Relaxed structures: TaCo2

Films of TaCo2 with (10-10) faces were cut to different thicknesses. Each has the bulk's composition, and bare surfaces. The in-plane lattice was held at the bulk's, and all atoms relaxed.

TaCo2 (P63/mmc), spin-polarized, relaxed in PBE:
{"group": "P6_3/mmc", "cell": {"a": 4.765, "c": 7.742}, "sites": [["Co", "2a", 0, 0, 0], ["Co", "6h", 0.1684, 0.3367, 0.75], ["Ta", "4f", "1/3", "2/3", 0.0649]]}

The (10-10) surface of TaCo2 (P63/mmc), 4.1 Å film, spin-polarized, relaxed in PBE:
12
Lattice="4.765 0 0 0 7.7421 0 0 0 15.7787" pbc="T T F"
Co 2.382 1.936 6.491
Ta 0 0.469 6.675
Ta 0 3.402 6.675
Co 1.152 5.807 7.298
Co 3.613 5.807 7.298
Co 2.382 0 7.889
Co 2.382 3.871 7.889
Co 1.152 1.936 8.481
Co 3.613 1.936 8.481
Ta 0 4.34 9.104
Ta 0 7.273 9.104
Co 2.382 5.807 9.287

The (10-10) surface of TaCo2 (P63/mmc), 8.3 Å film, spin-polarized, relaxed in PBE:
24
Lattice="4.765 0 0 0 7.7421 0 0 0 19.9053" pbc="T T F"
Co 2.382 1.936 6.461
Ta 0 0.494 6.721
Ta 0 3.377 6.721
Co 1.121 5.807 7.313
Co 3.644 5.807 7.313
Co 2.382 3.889 7.797
Co 2.382 7.725 7.797
Co 1.189 1.936 8.522
Co 3.576 1.936 8.522
Ta 0 4.363 9.341
Co 2.382 5.807 9.308
Ta 0 7.25 9.341
Ta 2.382 0.492 10.564
Co 0 1.936 10.597
Ta 2.382 3.379 10.564
Co 1.194 5.807 11.383
Co 3.571 5.807 11.383
Co 0 0.018 12.109
Co 0 3.853 12.109
Co 1.262 1.936 12.592
Co 3.503 1.936 12.592
Ta 2.382 4.366 13.184
Ta 2.382 7.248 13.184
Co 0 5.807 13.444

The (10-10) surface of TaCo2 (P63/mmc), 12.4 Å film, spin-polarized, relaxed in PBE:
36
Lattice="4.765 0 0 0 7.7421 0 0 0 24.0319" pbc="T T F"
Co 2.382 1.936 6.468
Ta 0 0.507 6.733
Ta 0 3.364 6.733
Co 1.124 5.807 7.286
Co 3.641 5.807 7.286
Co 2.382 3.889 7.811
Co 2.382 7.724 7.811
Co 1.196 1.936 8.54
Co 3.569 1.936 8.54
Ta 0 4.369 9.339
Co 2.382 5.807 9.282
Ta 0 7.244 9.339
Ta 2.382 0.504 10.638
Co 0 1.936 10.61
Ta 2.382 3.367 10.638
Co 1.209 5.807 11.347
Co 3.556 5.807 11.347
Co 0 0 12.016
Co 0 3.871 12.016
Co 1.209 1.936 12.685
Co 3.556 1.936 12.685
Ta 2.382 4.375 13.394
Co 0 5.807 13.422
Ta 2.382 7.238 13.394
Ta 0 0.498 14.693
Ta 0 3.373 14.693
Co 2.382 1.936 14.75
Co 1.196 5.807 15.492
Co 3.569 5.807 15.492
Co 2.382 0.018 16.221
Co 2.382 3.853 16.221
Co 1.124 1.936 16.746
Co 3.641 1.936 16.746
Ta 0 4.378 17.299
Ta 0 7.235 17.299
Co 2.382 5.807 17.564
